VPt5Ag2 (I4/mmm)

This crystal was modelled from MnAu5Ag2 (I4/mmm) by replacing Mn by V, then replacing Au by Pt.

r2SCAN: meta-GGA DFT (our DFT code), gave the structure
HSE06: hybrid DFT (our DFT code), at the r2SCAN geometry
PBEsol: plane-wave DFT (our DFT code), relaxed for itself

Computing times, on virtual CPUs of a shared AMD EPYC server
Method | k-points | One run
r2SCAN (our DFT code) | 10×10×10 | 2.2 min on 1 CPU
r2SCAN (VASP) | 10×10×10 | not given
PBEsol (our DFT code) | 10×10×10 | 66 s on 1 CPU
r2SCAN (our DFT code, second run) | 10×10×10 | 75 s on 1 CPU
HSE06 (our DFT code) | 8×8×8 | 83 s on 12 CPUs
HSEsol (our DFT code) | 8×8×8 | 2.3 min on 12 CPUs
PBEsol+DMFT (w2dynamics) | 10×10×10 | not given
One run is the wall time to compute the 8-atom cell from scratch, at fixed geometry with those k-points, plus any analysis of its bands, orbitals and charges, which differs between methods. DMFT's k-points and times are for primitive cells, which can have fewer atoms, and one run covers its bands and all the iterations of its loop.

HSE06 tends to make a metal's bands too wide and its moments too large, so a GGA is often nearer to measurement. The density of states is a broadened average over interpolated bands, and can be 20% or more from the value at the Fermi level itself.

Formation energy (eV/atom): r2SCAN gives −0.258, PBEsol gives −0.236
Volume per atom (Å³): r2SCAN gives 15.42, PBEsol gives 15.08
Bulk modulus (GPa): PBEsol gives 221
Density of states at E_F (states/eV per atom): r2SCAN gives 0.97, HSE06 gives 0.64, PBEsol gives 1.07
Shear modulus (GPa): PBEsol gives 80
Debye temperature from elasticity (K): PBEsol gives 292

It has no band gap in r2SCAN, and the states at the Fermi level are mainly Pt d and V d. It has none in HSE06 or HSEsol either. Dynamical mean-field theory (PBEsol+DMFT in w2dynamics; U = 4.9 eV and J = 0.64 eV on V d) describes the paramagnet at 600 K. Such results depend on U and J. The paramagnet is a Fermi liquid. It has a mass enhancement of 1.2 and no large unscreened d moment.

At 0 K, PBEsol finds no imaginary vibration at the zone centre.

The crystal is tetragonal (I4/mmm). Its primitive cell in JSON:
{"lattice_angstrom": [[0.0, -3.9392, 0.0], [-3.9392, 0.0, 0.0], [1.9696, -1.9696, -7.949]], "species": ["V", "Ag", "Ag", "Pt", "Pt", "Pt", "Pt", "Pt"], "fractional": [[0.0, 0.0, 0.0], [0.2516, 0.7484, 0.4969], [0.7484, 0.2516, 0.5031], [0.5, 0.5, 0.0], [0.6157, 0.8843, 0.7685], [0.3843, 0.1157, 0.2315], [0.1157, 0.3843, 0.7685], [0.8843, 0.6157, 0.2315]]}